Crystal record: WNi4Cu (F-43m)

WNi4Cu was built from TaNi4Cu (F-43m) by replacing Ta by W.

The geometry is from r2SCAN (our DFT code, 500 eV cutoff) under symmetry constraints. Values from PBEsol (our DFT code) follow a separate relaxation.

Computing times, on virtual CPUs of a shared AMD EPYC server
Method | k-points | One run
r2SCAN (our DFT code) | 10×10×10 | 49 s on 1 CPU
PBEsol (our DFT code) | 10×10×10 | 26 s on 1 CPU
r2SCAN+SOC (our DFT code) | 10×10×10 | 76 s on 1 CPU
TM (VASP) | 10×10×10 | not given
HISS+SOC (our DFT code) | 8×8×8 | 3.5 min on 16 CPUs
HSE06 (our DFT code) | 8×8×8 | 41 s on 6 CPUs
One run is the wall time to compute the 6-atom cell from scratch, at fixed geometry with those k-points, plus any analysis of its bands, orbitals and charges, which differs between methods.

A machine-learned potential finds that this structure, once disturbed, distorts and gains at least 5 meV per atom. The properties listed below are for a state with no moment on Ni. The plasma energy is the unscreened one, from the bands' slopes on the Fermi surface, which was sampled on a fine grid of its own, and not on the k-mesh. It is not the plasmon's energy, which is shifted by transitions between bands. Among metals that have been measured, Drude fits to optical data mostly come within 10% of such values for simple and noble metals. They are up to about 40% lower for transition metals and their compounds, and lower still for strongly correlated ones. Spin-orbit coupling can matter with W: in tests on metals with 5d elements, it lowered the plasma energy by 5% typically and 17% at most. The product ρλ of resistivity and mean free path follows from the Fermi surface alone, which was sampled on a fine grid of its own, and not on the k-mesh. It assumes one mean free path λ for all electrons, and gives neither ρ nor λ by itself. The smaller it is, the less resistivity a thin film's or wire's surfaces add. As a guide to real films it is rough: among metals that have been measured, fits to resistivity against thickness match it for some, and are larger for most, at times tenfold. Spin-orbit coupling can matter with W: in tests on W and Pt, it raised ρλ by 10 to 25%.

The crystal is cubic (F-43m). Its primitive cell in POSCAR format:
WNi4Cu
1.0
0 3.25 3.25
3.25 0 3.25
3.25 3.25 0
Ni Cu W
4 1 1
Direct
0.3751 0.8746 0.3751
0.3751 0.3751 0.8746
0.3751 0.3751 0.3751
0.8746 0.3751 0.3751
0.75 0.75 0.75
0 0 0

Property | r2SCAN | PBEsol
Formation energy (eV/atom) | 0.099 | 0.039
Volume per atom (Å³) | 11.44 | 11.36
Drude plasma energy (mean over directions), in eV | 3.21 | 3.17
Resistivity times mean free path, ρλ (mean over directions), in 10⁻¹⁶ Ω m² | 10.9 | 10.9

It has no band gap in r2SCAN, and the states at the Fermi level are mainly Ni d. It has none in HISS+SOC or HSE06 either.

At 0 K, PBEsol finds it unstable, with imaginary vibration at the zone centre (down to 30i cm⁻¹). In r2SCAN it is unstable against its elements.